Relaxed structures: Ir2Pt

In Ir2Pt, one Pt atom in 9 was replaced by Ni, Ga or Pd. All runs used one cell of 27 atoms, in which the atoms and the lattice relaxed.

Ir2Pt (I4/mmm), relaxed in r2SCAN+rVV10:
{"group": "I4/mmm", "cell": {"a": 2.729, "c": 11.642}, "sites": [["Ir", "4e", 0, 0, 0.328], ["Pt", "2a", 0, 0, 0]]}

Ni substituting for Pt in Ir2Pt (I4/mmm), 1 in 9, spin-polarized, relaxed in r2SCAN:
{"group": "I4/mmm", "cell": {"a": 8.193, "c": 11.632}, "sites": [["Ir", "4e", 0, 0, 0.328], ["Ir", "16m", 0.1648, 0.1648, 0.1715], ["Ir", "16n", 0, 0.3347, 0.3285], ["Ni", "2a", 0, 0, 0], ["Pt", "8h", 0.1674, 0.1674, 0.5], ["Pt", "8i", 0, 0.3258, 0]]}

Ni substituting for Pt in Ir2Pt (I4/mmm), 1 in 9, spin-polarized, relaxed in PBEsol:
{"group": "I4/mmm", "cell": {"a": 8.158, "c": 11.571}, "sites": [["Ir", "4e", 0, 0, 0.3281], ["Ir", "16m", 0.1652, 0.1652, 0.1708], ["Ir", "16n", 0, 0.3344, 0.3287], ["Ni", "2a", 0, 0, 0], ["Pt", "8h", 0.1671, 0.1671, 0.5], ["Pt", "8i", 0, 0.3273, 0]]}

Ni substituting for Pt in Ir2Pt (I4/mmm), 1 in 9, spin-polarized, relaxed in r2SCAN+rVV10:
{"group": "I4/mmm", "cell": {"a": 8.168, "c": 11.59}, "sites": [["Ir", "4e", 0, 0, 0.3281], ["Ir", "16m", 0.1648, 0.1648, 0.1713], ["Ir", "16n", 0, 0.3347, 0.3287], ["Ni", "2a", 0, 0, 0], ["Pt", "8h", 0.1673, 0.1673, 0.5], ["Pt", "8i", 0, 0.326, 0]]}

Ga substituting for Pt in Ir2Pt (I4/mmm), 1 in 9, relaxed in r2SCAN:
{"group": "I4/mmm", "cell": {"a": 8.207, "c": 11.666}, "sites": [["Ga", "2a", 0, 0, 0], ["Ir", "4e", 0, 0, 0.3282], ["Ir", "16m", 0.1642, 0.1642, 0.1724], ["Ir", "16n", 0, 0.3352, 0.3288], ["Pt", "8h", 0.1675, 0.1675, 0.5], ["Pt", "8i", 0, 0.3263, 0]]}

Ga substituting for Pt in Ir2Pt (I4/mmm), 1 in 9, relaxed in PBEsol:
{"group": "I4/mmm", "cell": {"a": 8.172, "c": 11.618}, "sites": [["Ga", "2a", 0, 0, 0], ["Ir", "4e", 0, 0, 0.3285], ["Ir", "16m", 0.1647, 0.1647, 0.1722], ["Ir", "16n", 0, 0.3351, 0.3291], ["Pt", "8h", 0.1674, 0.1674, 0.5], ["Pt", "8i", 0, 0.3267, 0]]}

Ga substituting for Pt in Ir2Pt (I4/mmm), 1 in 9, relaxed in r2SCAN+rVV10:
{"group": "I4/mmm", "cell": {"a": 8.182, "c": 11.625}, "sites": [["Ga", "2a", 0, 0, 0], ["Ir", "4e", 0, 0, 0.3283], ["Ir", "16m", 0.1642, 0.1642, 0.1721], ["Ir", "16n", 0, 0.3352, 0.329], ["Pt", "8h", 0.1674, 0.1674, 0.5], ["Pt", "8i", 0, 0.3265, 0]]}

Pd substituting for Pt in Ir2Pt (I4/mmm), 1 in 9, relaxed in r2SCAN:
{"group": "I4/mmm", "cell": {"a": 8.212, "c": 11.672}, "sites": [["Ir", "4e", 0, 0, 0.3273], ["Ir", "16m", 0.1666, 0.1666, 0.1723], ["Ir", "16n", 0, 0.3337, 0.3279], ["Pd", "2a", 0, 0, 0], ["Pt", "8h", 0.167, 0.167, 0.5], ["Pt", "8i", 0, 0.3326, 0]]}

Pd substituting for Pt in Ir2Pt (I4/mmm), 1 in 9, relaxed in PBEsol:
{"group": "I4/mmm", "cell": {"a": 8.176, "c": 11.619}, "sites": [["Ir", "4e", 0, 0, 0.3278], ["Ir", "16m", 0.1667, 0.1667, 0.1719], ["Ir", "16n", 0, 0.3337, 0.3283], ["Pd", "2a", 0, 0, 0], ["Pt", "8h", 0.1669, 0.1669, 0.5], ["Pt", "8i", 0, 0.3326, 0]]}

Pd substituting for Pt in Ir2Pt (I4/mmm), 1 in 9, relaxed in r2SCAN+rVV10:
{"group": "I4/mmm", "cell": {"a": 8.187, "c": 11.63}, "sites": [["Ir", "4e", 0, 0, 0.3275], ["Ir", "16m", 0.1666, 0.1666, 0.1721], ["Ir", "16n", 0, 0.3337, 0.3281], ["Pd", "2a", 0, 0, 0], ["Pt", "8h", 0.167, 0.167, 0.5], ["Pt", "8i", 0, 0.3325, 0]]}
